Computed properties of HfAu2Cu (P4/mmm)

This crystal was derived from TaAu2Cu (P4/mmm) by replacing Ta by Hf.

Structure relaxed by r2SCAN in our DFT code. Relaxed separately: the hybrid HSE06 (our DFT code), PBEsol (our DFT code) and the machine-learned potential PET-OMat-S.

Computing times, on virtual CPUs of a shared AMD EPYC server
Method | k-points | One run
r2SCAN (our DFT code) | 12×12×5 | 50 s on 1 CPU
r2SCAN (VASP) | 12×12×5 | not given
PBEsol (our DFT code) | 12×12×5 | 30 s on 1 CPU
r2SCAN+SOC (VASP) | 12×12×5 | not given
mBEEF (VASP) | 12×12×5 | not given
r2SCAN (our DFT code, second run) | 12×12×5 | 28 s on 1 CPU
HSE06 (our DFT code) | 10×10×4 | 76 s on 4 CPUs
PET-OMat-S | n/a | under 1 s on 1 CPU
One run is the wall time to compute the 4-atom cell from scratch, at fixed geometry with those k-points, plus any analysis of its bands, orbitals and charges, which differs between methods.

The Fermi velocity is from interpolated bands, which at times puts it 10 to 20% too low. HSE06 tends to make a metal's bands too wide and its moments too large, so a GGA is often nearer to measurement. The density of states is a broadened average over interpolated bands, and can be 20% or more from the value at the Fermi level itself.

The crystal is tetragonal (P4/mmm). Its primitive cell in POSCAR format:
HfAu2Cu
1.0
3.1797 0 0
0 3.1797 0
0 0 6.6488
Cu Hf Au
1 1 2
Direct
0 0 0.5
0 0 0
0.5 0.5 0.2762
0.5 0.5 0.7238

At 0 K, r2SCAN finds no imaginary vibration at the zone centre, though PET-OMat-S finds it unstable against strain.

Property | r2SCAN | HSE06 | PBEsol | PET-OMat-S
Formation energy (eV/atom) | −0.315 | −0.301 | −0.325 | −0.330
Volume per atom (Å³) | 16.81 | 17.07 | 16.44 | 17.11
Density of states at E_F (states/eV per atom) | 0.61 | 0.57 | 0.65 | n/a
Highest phonon at Γ (cm⁻¹) | 160 | n/a | 171 | 156
Mean Fermi velocity (10⁵ m/s) | 4.7 | 5.4 | 4.6 | n/a

It has no band gap in r2SCAN. It has none in HSE06 either.